Relaxed structures: UAuSn

Films of UAuSn with (11-20) faces were cut to different thicknesses. Each has the bulk's composition, and bare surfaces. The in-plane lattice was held at the bulk's, and all atoms relaxed.

UAuSn (P63/mmc), spin-polarized, relaxed in PBEsol:
{"group": "P6_3/mmc", "cell": {"a": 5.022, "c": 5.764}, "sites": [["Au", "2c", "1/3", "2/3", 0.25], ["Sn", "2d", "1/3", "2/3", 0.75], ["U", "2a", 0, 0, 0]]}

UAuSn (P63/mmc), spin-polarized, relaxed in r2SCAN:
{"group": "P6_3/mmc", "cell": {"a": 5.095, "c": 5.886}, "sites": [["Au", "2c", "1/3", "2/3", 0.25], ["Sn", "2d", "1/3", "2/3", 0.75], ["U", "2a", 0, 0, 0]]}

The (11-20) surface of UAuSn (P63/mmc), 5.0 Å film, spin-polarized, relaxed in PBEsol:
12
Lattice="5.764 0 0 0 8.6985 0 0 0 15.511" pbc="T T F"
Sn 1.441 1.492 6.297
Sn 4.323 7.206 6.297
Au 4.323 1.57 6.527
Au 1.441 7.129 6.527
U 0 4.349 6.769
U 2.882 4.349 6.769
U 0 0 8.742
U 2.882 0 8.742
Au 1.441 2.779 8.984
Au 4.323 5.919 8.984
Sn 4.323 2.857 9.214
Sn 1.441 5.841 9.214

The (11-20) surface of UAuSn (P63/mmc), 5.0 Å film, spin-polarized, relaxed in r2SCAN:
12
Lattice="5.8863 0 0 0 8.8243 0 0 0 15.511" pbc="T T F"
Sn 1.472 1.486 6.292
Sn 4.415 7.339 6.292
Au 4.415 1.557 6.543
Au 1.472 7.267 6.543
U 0 4.412 6.684
U 2.943 4.412 6.684
U 0 0 8.827
U 2.943 0 8.827
Au 1.472 2.855 8.969
Au 4.415 5.969 8.969
Sn 4.415 2.927 9.219
Sn 1.472 5.898 9.219

The (11-20) surface of UAuSn (P63/mmc), 7.5 Å film, spin-polarized, relaxed in PBEsol:
18
Lattice="5.764 0 0 0 8.6985 0 0 0 18.0221" pbc="T T F"
Sn 1.441 1.468 6.393
Sn 4.323 7.231 6.393
Au 4.323 1.457 6.517
Au 1.441 7.241 6.517
U 0 4.349 6.629
U 2.882 4.349 6.629
U 0 0 9.011
U 2.882 0 9.011
Au 1.441 2.796 9.011
Sn 4.323 2.905 9.011
Sn 1.441 5.793 9.011
Au 4.323 5.903 9.011
U 0 4.349 11.393
U 2.882 4.349 11.393
Au 4.323 1.457 11.505
Au 1.441 7.241 11.505
Sn 1.441 1.468 11.629
Sn 4.323 7.231 11.629

The (11-20) surface of UAuSn (P63/mmc), 7.5 Å film, spin-polarized, relaxed in r2SCAN:
18
Lattice="5.8863 0 0 0 8.8243 0 0 0 18.0221" pbc="T T F"
Sn 1.472 1.489 6.354
Sn 4.415 7.335 6.354
Au 4.415 1.448 6.499
U 0 4.412 6.542
U 2.943 4.412 6.542
Au 1.472 7.376 6.499
U 0 0 9.011
U 2.943 0 9.011
Au 1.472 2.838 9.011
Sn 4.415 2.99 9.011
Sn 1.472 5.834 9.011
Au 4.415 5.986 9.011
Au 4.415 1.448 11.523
U 0 4.412 11.48
U 2.943 4.412 11.48
Au 1.472 7.376 11.523
Sn 1.472 1.489 11.668
Sn 4.415 7.335 11.668

The (11-20) surface of UAuSn (P63/mmc), 10.0 Å film, spin-polarized, relaxed in PBEsol:
24
Lattice="5.764 0 0 0 8.6985 0 0 0 20.5331" pbc="T T F"
Sn 1.441 1.482 6.362
Sn 4.323 7.216 6.362
Au 4.323 1.494 6.495
Au 1.441 7.204 6.495
U 0 4.349 6.666
U 2.882 4.349 6.666
U 0 0 8.899
U 2.882 0 8.899
Au 1.441 2.854 8.99
Au 4.323 5.845 8.99
Sn 4.323 2.917 9.094
Sn 1.441 5.781 9.094
Sn 1.441 1.432 11.439
Sn 4.323 7.267 11.439
Au 4.323 1.495 11.544
Au 1.441 7.203 11.544
U 0 4.349 11.634
U 2.882 4.349 11.634
U 0 0 13.867
U 2.882 0 13.867
Au 1.441 2.855 14.038
Au 4.323 5.844 14.038
Sn 4.323 2.867 14.171
Sn 1.441 5.831 14.171

The (11-20) surface of UAuSn (P63/mmc), 10.0 Å film, spin-polarized, relaxed in r2SCAN:
24
Lattice="5.8863 0 0 0 8.8243 0 0 0 20.5331" pbc="T T F"
Sn 1.472 1.51 6.306
Sn 4.415 7.314 6.306
Au 4.415 1.501 6.436
Au 1.472 7.324 6.436
U 0 4.412 6.58
U 2.943 4.412 6.58
U 0 0 8.864
U 2.943 0 8.864
Au 1.472 2.904 8.969
Au 4.415 5.92 8.969
Sn 4.415 2.97 9.091
Sn 1.472 5.854 9.091
Sn 1.472 1.442 11.442
Sn 4.415 7.382 11.442
Au 4.415 1.508 11.564
Au 1.472 7.316 11.564
U 0 4.412 11.669
U 2.943 4.412 11.669
U 0 0 13.953
U 2.943 0 13.953
Au 1.472 2.911 14.097
Au 4.415 5.913 14.097
Sn 4.415 2.902 14.227
Sn 1.472 5.922 14.227
